Relaxed structures: LaLiCu2Ni2

Biaxial strain was applied to LaLiCu2Ni2 in the (10-10) plane. Positive strain is tensile. Indices refer to the conventional cell of the ordered crystal (P-3m1). The atoms and the rest of the lattice relaxed, so that the only stress is the imposed one.

LaLiCu2Ni2 (P-3m1), relaxed in N12 (VASP):
{"group": "P-3m1", "cell": {"a": 4.039, "c": 6.543}, "sites": [["Cu", "2d", "1/3", "2/3", 0.6412], ["La", "1a", 0, 0, 0], ["Li", "1b", 0, 0, 0.5], ["Ni", "2d", "1/3", "2/3", 0.2696]]}

LaLiCu2Ni2 (P-3m1), -1% biaxial strain in the (10-10) plane, relaxed in r2SCAN (VASP):
{"group": "C2/m", "cell": {"a": 7.087, "b": 4.006, "c": 6.574, "beta": 90.56}, "sites": [["Cu", "4i", 0.1689, 0.5, 0.3511], ["La", "2a", 0, 0, 0], ["Li", "2c", 0, 0, 0.5], ["Ni", "4i", 0.1628, 0.5, 0.72]]}

LaLiCu2Ni2 (P-3m1), -1% biaxial strain in the (10-10) plane, relaxed in PBEsol (VASP):
{"group": "C2/m", "cell": {"a": 7.029, "b": 3.966, "c": 6.479, "beta": 90.67}, "sites": [["Cu", "4i", 0.1689, 0.5, 0.358], ["La", "2a", 0, 0, 0], ["Li", "2c", 0, 0, 0.5], ["Ni", "4i", 0.1629, 0.5, 0.7305]]}

LaLiCu2Ni2 (P-3m1), -1% biaxial strain in the (10-10) plane, relaxed in N12 (VASP):
{"group": "C2/m", "cell": {"a": 7.086, "b": 3.997, "c": 6.48, "beta": 90.74}, "sites": [["Cu", "4i", 0.1682, 0.5, 0.3582], ["La", "2a", 0, 0, 0], ["Li", "2c", 0, 0, 0.5], ["Ni", "4i", 0.1637, 0.5, 0.7314]]}

LaLiCu2Ni2 (P-3m1), +1% biaxial strain in the (10-10) plane, relaxed in r2SCAN (VASP):
{"group": "C2/m", "cell": {"a": 6.936, "b": 4.087, "c": 6.707, "beta": 90.43}, "sites": [["Cu", "4i", 0.1649, 0.5, 0.648], ["La", "2a", 0, 0, 0], ["Li", "2c", 0, 0, 0.5], ["Ni", "4i", 0.1701, 0.5, 0.2816]]}

LaLiCu2Ni2 (P-3m1), +1% biaxial strain in the (10-10) plane, relaxed in PBEsol (VASP):
{"group": "C2/m", "cell": {"a": 6.859, "b": 4.046, "c": 6.609, "beta": 90.58}, "sites": [["Cu", "4i", 0.165, 0.5, 0.6396], ["La", "2a", 0, 0, 0], ["Li", "2c", 0, 0, 0.5], ["Ni", "4i", 0.1697, 0.5, 0.2706]]}

LaLiCu2Ni2 (P-3m1), +1% biaxial strain in the (10-10) plane, relaxed in N12 (VASP):
{"group": "C2/m", "cell": {"a": 6.915, "b": 4.078, "c": 6.611, "beta": 90.61}, "sites": [["Cu", "4i", 0.1658, 0.5, 0.6387], ["La", "2a", 0, 0, 0], ["Li", "2c", 0, 0, 0.5], ["Ni", "4i", 0.1689, 0.5, 0.2691]]}

LaLiCu2Ni2 (P-3m1), +2% biaxial strain in the (10-10) plane, relaxed in r2SCAN (VASP):
{"group": "C2/m", "cell": {"a": 6.87, "b": 4.127, "c": 6.773, "beta": 90.78}, "sites": [["Cu", "4i", 0.1638, 0.5, 0.6477], ["La", "2a", 0, 0, 0], ["Li", "2c", 0, 0, 0.5], ["Ni", "4i", 0.1728, 0.5, 0.2823]]}

LaLiCu2Ni2 (P-3m1), +2% biaxial strain in the (10-10) plane, relaxed in PBEsol (VASP):
{"group": "C2/m", "cell": {"a": 6.789, "b": 4.086, "c": 6.675, "beta": 91.09}, "sites": [["Cu", "4i", 0.1639, 0.5, 0.639], ["La", "2a", 0, 0, 0], ["Li", "2c", 0, 0, 0.5], ["Ni", "4i", 0.1723, 0.5, 0.2715]]}

LaLiCu2Ni2 (P-3m1), +2% biaxial strain in the (10-10) plane, relaxed in N12 (VASP):
{"group": "C2/m", "cell": {"a": 6.842, "b": 4.118, "c": 6.677, "beta": 91.19}, "sites": [["Cu", "4i", 0.165, 0.5, 0.6376], ["La", "2a", 0, 0, 0], ["Li", "2c", 0, 0, 0.5], ["Ni", "4i", 0.1709, 0.5, 0.2697]]}

LaLiCu2Ni2 (P-3m1), +2% biaxial strain in the (10-10) plane, other dimensions held, relaxed in r2SCAN (VASP):
{"group": "C2/m", "cell": {"a": 7.009, "b": 4.127, "c": 6.773, "beta": 90.0}, "sites": [["Cu", "4i", 0.1654, 0.5, 0.6543], ["La", "2a", 0, 0, 0], ["Li", "2c", 0, 0, 0.5], ["Ni", "4i", 0.1701, 0.5, 0.2872]]}

LaLiCu2Ni2 (P-3m1), +2% biaxial strain in the (10-10) plane, other dimensions held, relaxed in PBEsol (VASP):
{"group": "C2/m", "cell": {"a": 6.939, "b": 4.086, "c": 6.675, "beta": 90.0}, "sites": [["Cu", "4i", 0.165, 0.5, 0.6458], ["La", "2a", 0, 0, 0], ["Li", "2c", 0, 0, 0.5], ["Ni", "4i", 0.1704, 0.5, 0.2766]]}

LaLiCu2Ni2 (P-3m1), +2% biaxial strain in the (10-10) plane, other dimensions held, relaxed in N12 (VASP):
{"group": "C2/m", "cell": {"a": 6.993, "b": 4.118, "c": 6.676, "beta": 90.0}, "sites": [["Cu", "4i", 0.1658, 0.5, 0.6425], ["La", "2a", 0, 0, 0], ["Li", "2c", 0, 0, 0.5], ["Ni", "4i", 0.1695, 0.5, 0.2736]]}
